LaSbIn2O6 (P-3m1)

This crystal was modelled from YBiIn2O6 (P-3m1; itself made from YScO3 by substitution) by replacing Y by La, then replacing Bi by Sb.

We optimised the atoms and lattice with plane-wave PBEsol in VASP, keeping the symmetry. We then ran the hybrid PBE0@PBE (GPAW) on the result. For comparison we relaxed it with the machine-learned potential MACE-MPA-0+D3(BJ).

Computing times, on virtual CPUs of a shared server
Method | k-points | One run
PBEsol (VASP) | 7×7×2 | not given
SCAN (VASP) | 7×7×2 | not given
PBE0@PBE (GPAW) | 4×4×1 | 1.9 min on 4 CPUs
MACE-MPA-0+D3(BJ) | n/a | under 1 s on 1 CPU
One run is the wall time to compute the 10-atom cell from scratch, at fixed geometry with those k-points, plus any analysis of its bands, orbitals and charges, which differs between methods.

A machine-learned potential finds that this structure, once disturbed, distorts and gains at least 58 meV per atom. The PBE0@PBE k-mesh misses a band edge, which was reached by a step of 0.43 eV along the PBEsol bands.

The crystal is trigonal (P-3m1). Its primitive cell in POSCAR format:
LaSbIn2O6
1.0
-1.8709 3.2405 0
-1.8709 -3.2405 0
0 0 12.3847
O La In Sb
6 1 2 1
Direct
0.6667 0.3333 0.5838
0.6667 0.3333 0.9228
0 0 0.7519
0 0 0.2481
0.3333 0.6667 0.4162
0.3333 0.6667 0.0772
0 0 0.5
0.6667 0.3333 0.7531
0.3333 0.6667 0.2469
0 0 0

Band gap (eV): PBEsol gives 0.79, PBE0@PBE gives 2.39
Formation energy (eV/atom): PBEsol gives −1.956, MACE-MPA-0+D3(BJ) gives −2.103
Volume per atom (Å³): PBEsol gives 15.02, MACE-MPA-0+D3(BJ) gives 15.22
Bulk modulus (GPa): MACE-MPA-0+D3(BJ) gives 123

In PBEsol the gap is indirect; the valence edge is mainly O p and Sb s; the conduction edge is mainly O p and Sb p.

At 0 K, MACE-MPA-0+D3(BJ) finds it unstable, with imaginary vibration at the zone centre (down to 138i cm⁻¹).